Relaxed structures: Cd3HgS2Te2

In Cd3HgS2Te2, every Hg atom was replaced by Mg, Zn or Pb. Each began in the structure of Cd3HgS2Te2, and the atoms and the lattice relaxed within its symmetry.

Cd3HgS2Te2 (R3m), relaxed in r2SCAN (our DFT code):
{"group": "R3m", "cell": {"a": 4.398, "c": 43.24}, "sites": [["Cd", "3a", 0, 0, 0.2457], ["Cd", "3a", 0, 0, 0.5043], ["Cd", "3a", 0, 0, 0.7459], ["Hg", "3a", 0, 0, 0.0045], ["S", "3a", 0, 0, 0.0636], ["S", "3a", 0, 0, 0.5631], ["Te", "3a", 0, 0, 0.3113], ["Te", "3a", 0, 0, 0.8116]]}

Cd3HgS2Te2 (R3m), relaxed in PBEsol (our DFT code):
{"group": "R3m", "cell": {"a": 4.354, "c": 42.881}, "sites": [["Cd", "3a", 0, 0, 0.254], ["Cd", "3a", 0, 0, 0.4955], ["Cd", "3a", 0, 0, 0.7545], ["Hg", "3a", 0, 0, 0.9954], ["S", "3a", 0, 0, 0.4369], ["S", "3a", 0, 0, 0.9364], ["Te", "3a", 0, 0, 0.1885], ["Te", "3a", 0, 0, 0.6888]]}

Cd3HgS2Te2 (R3m), relaxed in r2SCAN+rVV10 (our DFT code):
{"group": "R3m", "cell": {"a": 4.372, "c": 43.005}, "sites": [["Cd", "3a", 0, 0, 0.2456], ["Cd", "3a", 0, 0, 0.5044], ["Cd", "3a", 0, 0, 0.7458], ["Hg", "3a", 0, 0, 0.0046], ["S", "3a", 0, 0, 0.0637], ["S", "3a", 0, 0, 0.5632], ["Te", "3a", 0, 0, 0.3113], ["Te", "3a", 0, 0, 0.8115]]}

Cd3HgS2Te2 (R3m), relaxed in HSE06 (our DFT code):
{"group": "R3m", "cell": {"a": 4.401, "c": 43.284}, "sites": [["Cd", "3a", 0, 0, 0.2459], ["Cd", "3a", 0, 0, 0.5043], ["Cd", "3a", 0, 0, 0.746], ["Hg", "3a", 0, 0, 0.0043], ["S", "3a", 0, 0, 0.0633], ["S", "3a", 0, 0, 0.5631], ["Te", "3a", 0, 0, 0.3116], ["Te", "3a", 0, 0, 0.8116]]}

Cd3HgS2Te2 (R3m), relaxed in HISS+SOC (our DFT code):
{"group": "R3m", "cell": {"a": 4.371, "c": 42.972}, "sites": [["Cd", "3a", 0, 0, 0.246], ["Cd", "3a", 0, 0, 0.5044], ["Cd", "3a", 0, 0, 0.7457], ["Hg", "3a", 0, 0, 0.0042], ["S", "3a", 0, 0, 0.0631], ["S", "3a", 0, 0, 0.5632], ["Te", "3a", 0, 0, 0.3119], ["Te", "3a", 0, 0, 0.8115]]}

Cd3HgS2Te2 (R3m), relaxed in WC (SIESTA):
{"group": "R3m", "cell": {"a": 4.369, "c": 42.985}, "sites": [["Cd", "3a", 0, 0, 0.2452], ["Cd", "3a", 0, 0, 0.5046], ["Cd", "3a", 0, 0, 0.7458], ["Hg", "3a", 0, 0, 0.0047], ["S", "3a", 0, 0, 0.0639], ["S", "3a", 0, 0, 0.5632], ["Te", "3a", 0, 0, 0.3111], ["Te", "3a", 0, 0, 0.8115]]}

Cd3MgS2Te2 (R3m), relaxed in r2SCAN (our DFT code):
{"group": "R3m", "cell": {"a": 4.373, "c": 42.861}, "sites": [["Cd", "3a", 0, 0, 0.2549], ["Cd", "3a", 0, 0, 0.4955], ["Cd", "3a", 0, 0, 0.7529], ["Mg", "3a", 0, 0, 0.9955], ["S", "3a", 0, 0, 0.4364], ["S", "3a", 0, 0, 0.9386], ["Te", "3a", 0, 0, 0.1891], ["Te", "3a", 0, 0, 0.687]]}

Cd3MgS2Te2 (R3m), relaxed in PBEsol (our DFT code):
{"group": "R3m", "cell": {"a": 4.332, "c": 42.576}, "sites": [["Cd", "3a", 0, 0, 0.2467], ["Cd", "3a", 0, 0, 0.5045], ["Cd", "3a", 0, 0, 0.7453], ["Mg", "3a", 0, 0, 0.0047], ["S", "3a", 0, 0, 0.0619], ["S", "3a", 0, 0, 0.5634], ["Te", "3a", 0, 0, 0.3125], ["Te", "3a", 0, 0, 0.811]]}

Cd3MgS2Te2 (R3m), relaxed in r2SCAN+rVV10 (our DFT code):
{"group": "R3m", "cell": {"a": 4.35, "c": 42.665}, "sites": [["Cd", "3a", 0, 0, 0.2469], ["Cd", "3a", 0, 0, 0.5046], ["Cd", "3a", 0, 0, 0.745], ["Mg", "3a", 0, 0, 0.0045], ["S", "3a", 0, 0, 0.0615], ["S", "3a", 0, 0, 0.5636], ["Te", "3a", 0, 0, 0.3129], ["Te", "3a", 0, 0, 0.8109]]}

Cd3MgS2Te2 (R3m), relaxed in HSE06 (our DFT code):
{"group": "R3m", "cell": {"a": 4.374, "c": 42.94}, "sites": [["Cd", "3a", 0, 0, 0.2549], ["Cd", "3a", 0, 0, 0.4956], ["Cd", "3a", 0, 0, 0.7528], ["Mg", "3a", 0, 0, 0.9954], ["S", "3a", 0, 0, 0.4366], ["S", "3a", 0, 0, 0.9386], ["Te", "3a", 0, 0, 0.1891], ["Te", "3a", 0, 0, 0.687]]}

Cd3MgS2Te2 (R3m), relaxed in HISS+SOC (our DFT code):
{"group": "R3m", "cell": {"a": 4.35, "c": 42.757}, "sites": [["Cd", "3a", 0, 0, 0.247], ["Cd", "3a", 0, 0, 0.5045], ["Cd", "3a", 0, 0, 0.7452], ["Mg", "3a", 0, 0, 0.0046], ["S", "3a", 0, 0, 0.0615], ["S", "3a", 0, 0, 0.5634], ["Te", "3a", 0, 0, 0.3128], ["Te", "3a", 0, 0, 0.811]]}

Cd3MgS2Te2 (R3m), relaxed in WC (SIESTA):
{"group": "R3m", "cell": {"a": 4.346, "c": 42.75}, "sites": [["Cd", "3a", 0, 0, 0.2465], ["Cd", "3a", 0, 0, 0.5047], ["Cd", "3a", 0, 0, 0.7452], ["Mg", "3a", 0, 0, 0.0047], ["S", "3a", 0, 0, 0.0621], ["S", "3a", 0, 0, 0.5635], ["Te", "3a", 0, 0, 0.3123], ["Te", "3a", 0, 0, 0.811]]}

Cd3ZnS2Te2 (R3m), relaxed in r2SCAN (our DFT code):
{"group": "R3m", "cell": {"a": 4.315, "c": 42.355}, "sites": [["Cd", "3a", 0, 0, 0.2491], ["Cd", "3a", 0, 0, 0.5049], ["Cd", "3a", 0, 0, 0.7431], ["S", "3a", 0, 0, 0.0588], ["S", "3a", 0, 0, 0.5646], ["Te", "3a", 0, 0, 0.316], ["Te", "3a", 0, 0, 0.8098], ["Zn", "3a", 0, 0, 0.0038]]}

Cd3ZnS2Te2 (R3m), relaxed in PBEsol (our DFT code):
{"group": "R3m", "cell": {"a": 4.275, "c": 41.989}, "sites": [["Cd", "3a", 0, 0, 0.249], ["Cd", "3a", 0, 0, 0.5049], ["Cd", "3a", 0, 0, 0.7432], ["S", "3a", 0, 0, 0.0589], ["S", "3a", 0, 0, 0.5646], ["Te", "3a", 0, 0, 0.3158], ["Te", "3a", 0, 0, 0.8098], ["Zn", "3a", 0, 0, 0.0038]]}

Cd3ZnS2Te2 (R3m), relaxed in r2SCAN+rVV10 (our DFT code):
{"group": "R3m", "cell": {"a": 4.292, "c": 42.143}, "sites": [["Cd", "3a", 0, 0, 0.249], ["Cd", "3a", 0, 0, 0.505], ["Cd", "3a", 0, 0, 0.743], ["S", "3a", 0, 0, 0.0588], ["S", "3a", 0, 0, 0.5647], ["Te", "3a", 0, 0, 0.3159], ["Te", "3a", 0, 0, 0.8097], ["Zn", "3a", 0, 0, 0.0038]]}

Cd3ZnS2Te2 (R3m), relaxed in HISS+SOC (our DFT code):
{"group": "R3m", "cell": {"a": 4.297, "c": 42.226}, "sites": [["Cd", "3a", 0, 0, 0.2489], ["Cd", "3a", 0, 0, 0.5048], ["Cd", "3a", 0, 0, 0.7433], ["S", "3a", 0, 0, 0.059], ["S", "3a", 0, 0, 0.5644], ["Te", "3a", 0, 0, 0.3157], ["Te", "3a", 0, 0, 0.81], ["Zn", "3a", 0, 0, 0.0039]]}

Cd3ZnS2Te2 (R3m), relaxed in WC (SIESTA):
{"group": "R3m", "cell": {"a": 4.295, "c": 42.113}, "sites": [["Cd", "3a", 0, 0, 0.2486], ["Cd", "3a", 0, 0, 0.505], ["Cd", "3a", 0, 0, 0.743], ["S", "3a", 0, 0, 0.0594], ["S", "3a", 0, 0, 0.5647], ["Te", "3a", 0, 0, 0.3156], ["Te", "3a", 0, 0, 0.8098], ["Zn", "3a", 0, 0, 0.0041]]}

Cd3PbS2Te2 (R3m), unstable to distortion according to a learned potential, relaxed in PBEsol (our DFT code):
{"group": "R3m", "cell": {"a": 4.313, "c": 46.288}, "sites": [["Cd", "3a", 0, 0, 0.24], ["Cd", "3a", 0, 0, 0.505], ["Cd", "3a", 0, 0, 0.7526], ["Pb", "3a", 0, 0, 0.0057], ["S", "3a", 0, 0, 0.0708], ["S", "3a", 0, 0, 0.56], ["Te", "3a", 0, 0, 0.3019], ["Te", "3a", 0, 0, 0.8139]]}

Cd3PbS2Te2 (R3m), unstable to distortion according to a learned potential, relaxed in r2SCAN+rVV10 (our DFT code):
{"group": "R3m", "cell": {"a": 4.329, "c": 46.546}, "sites": [["Cd", "3a", 0, 0, 0.24], ["Cd", "3a", 0, 0, 0.505], ["Cd", "3a", 0, 0, 0.7526], ["Pb", "3a", 0, 0, 0.0056], ["S", "3a", 0, 0, 0.0709], ["S", "3a", 0, 0, 0.5601], ["Te", "3a", 0, 0, 0.3018], ["Te", "3a", 0, 0, 0.814]]}

Cd3PbS2Te2 (R3m), unstable to distortion according to a learned potential, relaxed in HSE06 (our DFT code):
{"group": "R3m", "cell": {"a": 4.363, "c": 46.86}, "sites": [["Cd", "3a", 0, 0, 0.2401], ["Cd", "3a", 0, 0, 0.5048], ["Cd", "3a", 0, 0, 0.7527], ["Pb", "3a", 0, 0, 0.0052], ["S", "3a", 0, 0, 0.071], ["S", "3a", 0, 0, 0.56], ["Te", "3a", 0, 0, 0.3021], ["Te", "3a", 0, 0, 0.8142]]}

Cd3PbS2Te2 (R3m), unstable to distortion according to a learned potential, relaxed in HISS+SOC (our DFT code):
{"group": "R3m", "cell": {"a": 4.333, "c": 46.706}, "sites": [["Cd", "3a", 0, 0, 0.2473], ["Cd", "3a", 0, 0, 0.4952], ["Cd", "3a", 0, 0, 0.7602], ["Pb", "3a", 0, 0, 0.995], ["S", "3a", 0, 0, 0.44], ["S", "3a", 0, 0, 0.9286], ["Te", "3a", 0, 0, 0.1857], ["Te", "3a", 0, 0, 0.698]]}

Cd3PbS2Te2 (R3m), unstable to distortion according to a learned potential, relaxed in WC (SIESTA):
{"group": "R3m", "cell": {"a": 4.325, "c": 46.494}, "sites": [["Cd", "3a", 0, 0, 0.2399], ["Cd", "3a", 0, 0, 0.5052], ["Cd", "3a", 0, 0, 0.7526], ["Pb", "3a", 0, 0, 0.0059], ["S", "3a", 0, 0, 0.0707], ["S", "3a", 0, 0, 0.5601], ["Te", "3a", 0, 0, 0.3018], ["Te", "3a", 0, 0, 0.8138]]}

Cd3PbS2Te2 (R3m), held on the lattice of Cd3HgS2Te2, relaxed in r2SCAN (our DFT code):
{"group": "R3m", "cell": {"a": 4.398, "c": 43.241}, "sites": [["Cd", "3a", 0, 0, 0.2372], ["Cd", "3a", 0, 0, 0.5039], ["Cd", "3a", 0, 0, 0.7508], ["Pb", "3a", 0, 0, 0.0058], ["S", "3a", 0, 0, 0.0732], ["S", "3a", 0, 0, 0.562], ["Te", "3a", 0, 0, 0.302], ["Te", "3a", 0, 0, 0.815]]}

Cd3PbS2Te2 (R3m), held on the lattice of Cd3HgS2Te2, relaxed in PBEsol (our DFT code):
{"group": "R3m", "cell": {"a": 4.354, "c": 42.881}, "sites": [["Cd", "3a", 0, 0, 0.237], ["Cd", "3a", 0, 0, 0.5042], ["Cd", "3a", 0, 0, 0.7506], ["Pb", "3a", 0, 0, 0.006], ["S", "3a", 0, 0, 0.0732], ["S", "3a", 0, 0, 0.5623], ["Te", "3a", 0, 0, 0.3018], ["Te", "3a", 0, 0, 0.8148]]}

Cd3PbS2Te2 (R3m), held on the lattice of Cd3HgS2Te2, relaxed in r2SCAN+rVV10 (our DFT code):
{"group": "R3m", "cell": {"a": 4.372, "c": 43.005}, "sites": [["Cd", "3a", 0, 0, 0.2494], ["Cd", "3a", 0, 0, 0.4959], ["Cd", "3a", 0, 0, 0.7632], ["Pb", "3a", 0, 0, 0.9941], ["S", "3a", 0, 0, 0.4377], ["S", "3a", 0, 0, 0.9265], ["Te", "3a", 0, 0, 0.185], ["Te", "3a", 0, 0, 0.6982]]}

Cd3PbS2Te2 (R3m), held on the lattice of Cd3HgS2Te2, relaxed in HSE06 (our DFT code):
{"group": "R3m", "cell": {"a": 4.4, "c": 43.286}, "sites": [["Cd", "3a", 0, 0, 0.2376], ["Cd", "3a", 0, 0, 0.5038], ["Cd", "3a", 0, 0, 0.751], ["Pb", "3a", 0, 0, 0.0056], ["S", "3a", 0, 0, 0.0729], ["S", "3a", 0, 0, 0.5618], ["Te", "3a", 0, 0, 0.3023], ["Te", "3a", 0, 0, 0.815]]}

Cd3PbS2Te2 (R3m), held on the lattice of Cd3HgS2Te2, relaxed in HISS+SOC (our DFT code):
{"group": "R3m", "cell": {"a": 4.371, "c": 42.972}, "sites": [["Cd", "3a", 0, 0, 0.2492], ["Cd", "3a", 0, 0, 0.4962], ["Cd", "3a", 0, 0, 0.7627], ["Pb", "3a", 0, 0, 0.9945], ["S", "3a", 0, 0, 0.4381], ["S", "3a", 0, 0, 0.9267], ["Te", "3a", 0, 0, 0.1849], ["Te", "3a", 0, 0, 0.6978]]}

Cd3PbS2Te2 (R3m), held on the lattice of Cd3HgS2Te2, relaxed in WC (SIESTA):
{"group": "R3m", "cell": {"a": 4.369, "c": 42.992}, "sites": [["Cd", "3a", 0, 0, 0.2494], ["Cd", "3a", 0, 0, 0.4953], ["Cd", "3a", 0, 0, 0.7639], ["Pb", "3a", 0, 0, 0.994], ["S", "3a", 0, 0, 0.4372], ["S", "3a", 0, 0, 0.9266], ["Te", "3a", 0, 0, 0.1849], ["Te", "3a", 0, 0, 0.6986]]}
